Relaxed structures: Fe5PtNi4

The amount of Cu in Fe5PtNi4 was varied, by putting it in place of one Ni atom (next to 8 Fe, 3 Ni and 1 Pt) in cells of 20 and 10 atoms. In each cell the atoms and the lattice relaxed.

Cu substituting for Ni (next to 8 Fe, 3 Ni and 1 Pt) in Fe5PtNi4 (P2/m), 12.5% Cu, spin-polarized, relaxed in PBE (VASP):
20
Lattice="4.4578 2.5799 -0.0356 4.4578 -2.5799 -0.0356 -2.9497 0 -10.4006" pbc="T T T"
Pt 1.505 1.29 -10.422
Cu 3.002 -1.29 -8.305
Fe 5.194 0.005 -8.284
Ni 3.005 1.29 -8.296
Fe 0.736 -0.005 -8.248
Ni 4.463 -1.29 -6.26
Fe 6.697 -0.009 -6.275
Ni 4.468 1.29 -6.262
Fe 2.24 0.009 -6.24
Ni 1.495 -1.29 -4.21
Fe -0.741 -0.001 -4.175
Fe 3.717 0.001 -4.21
Ni 1.492 1.29 -4.208
Ni 2.969 -1.29 -2.174
Fe 0.777 -0.003 -2.186
Fe 5.235 0.003 -2.222
Ni 2.968 1.29 -2.173
Fe 6.69 0.011 -0.081
Pt 4.464 -1.29 -0.043
Fe 2.233 -0.011 -0.045

Cu substituting for Ni (next to 8 Fe, 3 Ni and 1 Pt) in Fe5PtNi4 (P2/m), 25% Cu, spin-polarized, relaxed in PBE (VASP):
10
Lattice="0 -2.582 0 -4.4732 0 0.0471 1.5401 0 -10.4498" pbc="T T T"
Pt -2.93 -1.291 -10.396
Cu -1.436 -1.291 -8.269
Fe 0.766 0 -8.258
Ni 0.019 -1.291 -6.235
Fe -2.221 0 -6.185
Ni -2.968 -1.291 -4.163
Fe -0.732 0 -4.178
Ni -1.484 -1.291 -2.142
Fe -3.686 0 -2.139
Fe -2.23 0 -0.026
